Computed properties of AlVSe2S2 (P2/m)

AlVSe2S2 was modelled from AlVSe4 (P2/m; itself made from PtSe2 by substitution) by making a 2 + 2 superlattice of Se and S (100) planes ({0001} on the underlying hexagonal axes).

PBE+D3(BJ): plane-wave DFT (VASP), gave the structure

Computing times, on virtual CPUs of a shared server
Method | k-points | One run
PBE+D3(BJ) (VASP) | 9×5×3 | 2.3 min on 8 CPUs
One run is the wall time to compute the 12-atom cell from scratch, at fixed geometry with those k-points, plus any analysis of its bands, orbitals and charges, which differs between methods.

The density of states is a broadened average over interpolated bands, and can be 20% or more from the value at the Fermi level itself. The formation energy's elemental references include the S8 molecule. The spins were started parallel, and another order may lie lower.

Method | Formation energy (eV/atom) | Spin moment per atom (μB) | Volume per atom (Å³) | Density of states within 0.4 eV of E_F (states/eV per atom)
PBE+D3(BJ) | −0.747 | 0.05 | 19.15 | 0.46

It has no band gap in PBE+D3(BJ), and the states at the Fermi level are mainly V d.

data_AlVSe2S2
_symmetry_space_group_name_H-M 'P2/m'
_symmetry_Int_Tables_number 10
_cell_length_a 6.007
_cell_length_b 3.287
_cell_length_c 11.64
_cell_angle_alpha 90
_cell_angle_beta 90.43
_cell_angle_gamma 90
loop_
_atom_site_label
_atom_site_fract_x
_atom_site_fract_y
_atom_site_fract_z
Al1 0.5037 0.5 0.2328
V1 0.0105 0 0.7741
S1 0.1671 0.5 0.1194
Se1 0.1545 0.5 0.6309
S2 0.6697 0 0.1185
Se2 0.3235 0 0.3667